Relaxed structures: Ba2Ge

The amount of Sr in Ba2Ge was varied, by putting it in place of one Ba atom (4-fold site) in cells of 24 and 12 atoms. In each cell the atoms and the lattice relaxed.

Ba2Ge (Pnma), relaxed in r2SCAN (VASP):
{"group": "Pnma", "cell": {"a": 8.475, "b": 5.439, "c": 10.132}, "sites": [["Ba", "4c", 0.0173, 0.25, 0.1718], ["Ba", "4c", 0.1467, 0.25, 0.5846], ["Ge", "4c", 0.249, 0.25, 0.9018]]}

Ba2Ge (Pnma), relaxed in PBE+D3 (CP2K):
{"group": "Pnma", "cell": {"a": 8.497, "b": 5.51, "c": 10.184}, "sites": [["Ba", "4c", 0.0167, 0.25, 0.173], ["Ba", "4c", 0.1487, 0.25, 0.5838], ["Ge", "4c", 0.2487, 0.25, 0.9021]]}

Sr substituting for Ba (4-fold site) in Ba2Ge (Pnma), 6.25% Sr, relaxed in r2SCAN (VASP):
24
Lattice="-8.4874 5.4162 -0.0219 8.4874 5.4162 0.0219 -0.0265 -5.4162 -10.0772" pbc="T T T"
Ba -5.524 -1.354 -9.208
Ba 2.968 -1.354 -9.234
Ge -2.162 -1.354 -9.096
Ge -2.125 4.062 -8.981
Ba 0.127 -4.056 -8.319
Ba 0.127 1.348 -8.319
Ba 4.404 1.296 -6.791
Ba -4.083 1.412 -6.813
Ge 2.076 -1.354 -6.048
Ge 2.045 4.062 -6
Ba -1.276 -1.354 -5.895
Sr -1.218 4.062 -5.841
Ba 1.23 1.347 -4.196
Ba 1.23 6.778 -4.196
Ge -2.134 1.412 -4.092
Ge -2.134 6.712 -4.092
Ba -4.412 4.062 -3.326
Ba 4.07 4.062 -3.34
Ba -0.15 4.062 -1.754
Ba -0.135 9.478 -1.691
Ge 2.125 1.346 -0.992
Ge 2.125 6.779 -0.992
Ba -2.991 6.773 -0.867
Ba 5.496 6.767 -0.845

Sr substituting for Ba (4-fold site) in Ba2Ge (Pnma), 6.25% Sr, relaxed in PBEsol (GPAW):
24
Lattice="-8.359 5.3181 -0.0162 8.359 5.3181 0.0162 -0.0196 -5.3181 -9.9939" pbc="T T T"
Ba -5.439 -1.33 -9.152
Ba 2.942 -1.33 -9.17
Ge -2.122 -1.33 -8.98
Ge -2.077 3.989 -8.876
Ba 0.165 -3.984 -8.244
Ba 0.165 1.325 -8.244
Ba -3.99 1.366 -6.76
Ba 4.369 1.293 -6.744
Ge 2.059 -1.33 -6.037
Ge 2.022 3.989 -5.995
Ba -1.249 -1.33 -5.828
Sr -1.212 3.989 -5.777
Ba 1.213 1.323 -4.175
Ba 1.213 6.654 -4.175
Ge -2.099 1.382 -4.014
Ge -2.099 6.595 -4.014
Ba -4.376 3.989 -3.28
Ba 3.978 3.989 -3.296
Ba -0.178 3.989 -1.744
Ba -0.174 9.307 -1.698
Ge 2.092 1.323 -1.025
Ge 2.092 6.654 -1.025
Ba 5.415 6.642 -0.828
Ba -2.944 6.653 -0.844

Sr substituting for Ba (4-fold site) in Ba2Ge (Pnma), 6.25% Sr, relaxed in PBE+D3 (CP2K):
24
Lattice="-8.508 5.4798 -0.0184 8.508 5.4798 0.0184 -0.0223 -5.4798 -10.1352" pbc="T T T"
Ba -5.543 -1.37 -9.274
Ba 2.963 -1.37 -9.297
Ge -2.156 -1.37 -9.146
Ge -2.119 4.11 -9.033
Ba 0.128 -4.113 -8.355
Ba 0.128 1.373 -8.355
Ba -4.094 1.427 -6.857
Ba 4.414 1.313 -6.839
Ge 2.088 -1.37 -6.081
Ge 2.058 4.11 -6.042
Ba -1.294 -1.37 -5.915
Sr -1.239 4.11 -5.873
Ba 1.246 1.366 -4.232
Ba 1.246 6.853 -4.232
Ge -2.141 1.43 -4.111
Ge -2.141 6.789 -4.111
Ba -4.414 4.11 -3.333
Ba 4.077 4.11 -3.343
Ba -0.146 4.11 -1.772
Ba -0.131 9.59 -1.715
Ge 2.127 1.362 -1.001
Ge 2.127 6.858 -1.001
Ba -2.981 6.854 -0.861
Ba 5.527 6.846 -0.843

Sr substituting for Ba (4-fold site) in Ba2Ge (Pnma), 12.5% Sr, relaxed in r2SCAN (VASP):
12
Lattice="0 -5.3948 0 -8.5058 0 -0.0416 -0.0507 0 -10.014" pbc="T T T"
Ba -5.561 -1.349 -9.178
Ge -2.177 -1.349 -8.939
Ba -8.397 -4.046 -8.28
Ba -4.082 -4.046 -6.813
Ge -6.508 -1.349 -6.021
Sr -1.25 -1.349 -5.807
Ba -7.289 -4.046 -4.216
Ge -2.143 -4.046 -4.115
Ba -4.444 -1.349 -3.361
Ba -0.133 -1.349 -1.702
Ge -6.363 -4.046 -1.024
Ba -2.991 -4.046 -0.876

Sr substituting for Ba (4-fold site) in Ba2Ge (Pnma), 12.5% Sr, relaxed in PBEsol (GPAW):
12
Lattice="0 -5.2996 0 -8.3758 0 -0.0349 -0.0424 0 -9.9358" pbc="T T T"
Ba -5.46 -1.325 -9.119
Ge -2.127 -1.325 -8.836
Ba -8.231 -3.975 -8.211
Ba -3.995 -3.975 -6.757
Ge -6.391 -1.325 -6.006
Sr -1.237 -1.325 -5.745
Ba -7.177 -3.975 -4.191
Ge -2.107 -3.975 -4.04
Ba -4.405 -1.325 -3.312
Ba -0.167 -1.325 -1.7
Ge -6.268 -3.975 -1.051
Ba -2.945 -3.975 -0.857

Sr substituting for Ba (4-fold site) in Ba2Ge (Pnma), 12.5% Sr, relaxed in PBE+D3 (CP2K):
12
Lattice="0 -5.4535 0 -8.5227 0 -0.0368 -0.0449 0 -10.0729" pbc="T T T"
Ba -5.577 -1.363 -9.241
Ge -2.167 -1.363 -8.989
Ba -8.414 -4.09 -8.313
Ba -4.088 -4.09 -6.854
Ge -6.511 -1.363 -6.054
Sr -1.267 -1.363 -5.836
Ba -7.295 -4.09 -4.25
Ge -2.148 -4.09 -4.133
Ba -4.45 -1.363 -3.366
Ba -0.129 -1.363 -1.719
Ge -6.381 -4.09 -1.031
Ba -2.98 -4.09 -0.873
